Relaxed structures: MgCd4SeTe4

One point defect at a time was put into MgCd4SeTe4: Te vacancy (site 2 of 4); Mg interstitial; H interstitial. The perfect cell has 30 atoms. Its lattice was held, and the atoms relaxed.

MgCd4SeTe4 (Cm), relaxed in PBEsol:
{"group": "Cm", "cell": {"a": 14.991, "b": 4.531, "c": 11.074, "beta": 119.6}, "sites": [["Cd", "2a", 0.0033, 0, 0.0141], ["Cd", "2a", 0.0918, 0.5, 0.3857], ["Cd", "2a", 0.3103, 0.5, 0.2013], ["Cd", "2a", 0.3977, 0, 0.6032], ["Mg", "2a", 0.1967, 0, 0.7956], ["Se", "2a", 0.0022, 0, 0.2522], ["Te", "2a", 0.0977, 0.5, 0.6435], ["Te", "2a", 0.2028, 0, 0.0506], ["Te", "2a", 0.2971, 0.5, 0.4458], ["Te", "2a", 0.4004, 0, 0.858]]}

A neutral Te vacancy (site 2 of 4) in MgCd4SeTe4 (Cm), 30-atom cell, relaxed in r2SCAN:
29
Lattice="7.5661 -6.8567 -0.0104 7.5661 6.8567 -0.0104 -5.516 0 9.7171" pbc="T T T"
Cd 7.56 -6.246 0.187
Cd 7.56 -2.896 0.187
Te 8.216 -0.194 1.315
Te 8.216 4.765 1.315
Mg 3.38 -2.276 1.904
Mg 10.946 -0.009 1.894
Mg 3.97 2.286 2.189
Cd 7.06 -4.571 2.998
Te 4.149 -4.571 3.334
Te 4.092 -0.083 3.548
Te 4.092 4.654 3.548
Cd 6.97 -0.058 3.868
Cd 6.97 4.629 3.868
Te 7.544 -2.479 5.202
Te -0.022 0.193 5.213
Te 7.615 2.286 5.336
Cd 2.875 -4.571 5.934
Cd 2.675 -0.079 6.094
Cd 2.675 4.65 6.094
Se 3.366 2.286 7.284
Se 3.353 -6.768 7.445
Se 3.353 -2.374 7.445
Cd 6.037 -2.299 7.65
Cd -1.529 0.013 7.661
Cd 6.006 2.286 7.724
Te -0.718 -2.288 9.192
Te 6.848 0.002 9.182
Te -0.774 2.286 9.26
Cd 2.091 2.286 9.634

A neutral Te vacancy (site 2 of 4) in MgCd4SeTe4 (Cm), 30-atom cell, relaxed in PBEsol:
29
Lattice="7.4953 -6.7958 -0.0074 7.4953 6.7958 -0.0074 -5.4606 0 9.6336" pbc="T T T"
Cd 7.492 -6.173 0.199
Cd 7.492 -2.888 0.199
Te 8.119 -0.203 1.298
Te 8.119 4.733 1.298
Mg 3.346 -2.26 1.884
Mg 10.841 -0.005 1.877
Mg 3.877 2.265 2.17
Cd 7.011 -4.531 2.972
Te 4.133 -4.531 3.327
Te 4.061 -0.092 3.542
Te 4.061 4.623 3.542
Cd 6.908 -0.054 3.837
Cd 6.908 4.585 3.837
Te 7.478 -2.466 5.15
Te -0.018 0.2 5.157
Te 7.555 2.265 5.291
Cd 2.856 -4.531 5.895
Cd 2.649 -0.079 6.05
Cd 2.649 4.61 6.05
Se 3.336 2.265 7.229
Se 3.323 -6.709 7.397
Se 3.323 -2.352 7.397
Cd 5.987 -2.283 7.58
Cd -1.508 0.017 7.587
Cd 5.956 2.265 7.654
Te -0.693 -2.268 9.097
Te 6.802 0.002 9.09
Te -0.761 2.265 9.168
Cd 2.068 2.265 9.558

A neutral Mg interstitial in MgCd4SeTe4 (Cm), 30-atom cell, relaxed in r2SCAN:
31
Lattice="7.5661 -6.8567 -0.0104 7.5661 6.8567 -0.0104 -5.516 0 9.7171" pbc="T T T"
Te 8.357 -0.136 1.372
Te 8.327 4.511 1.378
Te 8.354 -4.669 1.455
Mg 3.457 -2.429 2.041
Mg 11.053 -0.095 2.006
Mg 3.512 2.151 2.08
Cd 6.331 2.292 2.351
Te 4.13 -4.69 3.492
Te 4.057 -0.207 3.544
Te 4.11 4.543 3.537
Cd 6.919 -4.584 3.882
Mg 6.866 -0.027 3.855
Cd 6.976 4.609 4.024
Te 7.569 -2.27 5.359
Te 0.021 0.029 5.49
Te 7.648 2.207 5.483
Cd 2.85 -4.661 6.027
Cd 2.784 -0.127 6.039
Cd 2.753 4.542 6.006
Se 3.491 2.221 7.195
Se 3.429 -2.381 7.317
Se 3.419 6.772 7.329
Cd 6.048 -2.328 7.738
Cd -1.548 -0.109 7.84
Cd 6.093 2.225 7.841
Te -0.754 2.231 9.194
Te -0.705 -2.357 9.324
Te 6.846 -0.087 9.274
Cd 2.157 2.152 9.434
Cd 2.121 -2.43 9.622
Cd 2.084 6.815 9.621

A neutral Mg interstitial in MgCd4SeTe4 (Cm), 30-atom cell, relaxed in PBEsol:
31
Lattice="7.4953 -6.7958 -0.0074 7.4953 6.7958 -0.0074 -5.4606 0 9.6336" pbc="T T T"
Te 8.234 -4.621 1.434
Te 8.274 -0.131 1.355
Te 8.245 4.483 1.365
Mg 3.436 -2.393 2.027
Mg 10.96 -0.095 1.992
Mg 3.44 2.146 2.052
Cd 6.253 2.248 2.351
Te 4.093 -4.643 3.48
Te 4.039 -0.178 3.527
Te 4.088 4.494 3.521
Mg 6.84 -0.064 3.842
Cd 6.852 -4.558 3.857
Cd 6.929 4.568 3.966
Te 7.514 -2.288 5.341
Te 0.026 0.021 5.439
Te 7.573 2.193 5.427
Cd 2.815 -4.617 5.982
Cd 2.76 -0.118 5.994
Cd 2.744 4.494 5.967
Se 3.46 2.199 7.15
Se 3.399 -2.357 7.252
Se 3.393 6.715 7.263
Cd 5.99 -2.316 7.686
Cd -1.528 -0.099 7.767
Cd 6.039 2.207 7.768
Te -0.737 2.209 9.123
Te -0.697 -2.332 9.226
Te 6.788 -0.085 9.179
Cd 2.141 2.153 9.379
Cd 2.095 -2.397 9.529
Cd 2.065 6.753 9.53

A neutral H interstitial in MgCd4SeTe4 (Cm), 30-atom cell, spin-polarized, relaxed in r2SCAN:
31
Lattice="7.5661 -6.8567 -0.0104 7.5661 6.8567 -0.0104 -5.516 0 9.7171" pbc="T T T"
Te 8.327 -4.526 1.373
Te 8.327 -0.045 1.373
Te 8.251 4.571 1.361
Mg 3.368 -2.286 2.005
Mg 11.048 -0.007 1.973
Mg 3.482 2.293 1.983
Te 4.073 -4.559 3.433
Te 4.073 -0.012 3.433
Te 4.127 4.571 3.426
Cd 6.878 -4.532 3.804
Cd 6.878 -0.039 3.804
Cd 6.912 4.571 3.835
Te 7.648 -2.286 5.325
Te -0.091 0.04 5.337
Te 7.475 2.246 5.327
Cd 2.668 -4.702 5.879
Cd 2.668 0.131 5.879
Cd 2.836 4.571 5.94
Se 2.776 -2.286 7.117
Se 10.967 -0.004 7.249
Se 3.401 2.29 7.26
H 4.431 -2.286 7.467
Cd 6.022 2.264 7.749
Cd 6.315 -2.286 7.814
Cd -1.544 0.022 7.76
Te -0.883 -2.286 9.256
Te 6.892 0.06 9.272
Te -0.674 2.226 9.282
Cd 2.124 -6.812 9.598
Cd 1.905 -2.286 9.639
Cd 2.124 2.241 9.598

A neutral H interstitial in MgCd4SeTe4 (Cm), 30-atom cell, spin-polarized, relaxed in PBEsol:
31
Lattice="7.4953 -6.7958 -0.0074 7.4953 6.7958 -0.0074 -5.4606 0 9.6336" pbc="T T T"
Te 8.158 4.531 1.342
Te 8.239 -4.483 1.365
Te 8.239 -0.048 1.365
Mg 3.333 -2.265 1.989
Mg 10.949 -0.01 1.963
Mg 3.454 2.275 1.97
Te 4.044 -4.519 3.42
Te 4.044 -0.012 3.42
Te 4.1 4.531 3.42
Cd 6.82 -4.496 3.777
Cd 6.82 -0.035 3.777
Cd 6.859 4.531 3.804
Te 7.574 -2.265 5.279
Te -0.08 0.036 5.29
Te 7.415 2.229 5.283
Cd 2.649 -4.668 5.835
Cd 2.649 0.137 5.835
Cd 2.804 4.531 5.898
Se 2.751 -2.265 7.059
Se 10.867 -0.009 7.198
Se 3.372 2.274 7.205
H 4.378 -2.265 7.408
Cd 6.269 -2.265 7.749
Cd -1.526 0.018 7.684
Cd 5.97 2.247 7.676
Te -0.871 -2.265 9.164
Te 6.831 0.062 9.181
Te -0.665 2.203 9.188
Cd 2.105 -6.746 9.52
Cd 2.105 2.215 9.52
Cd 1.884 -2.265 9.561
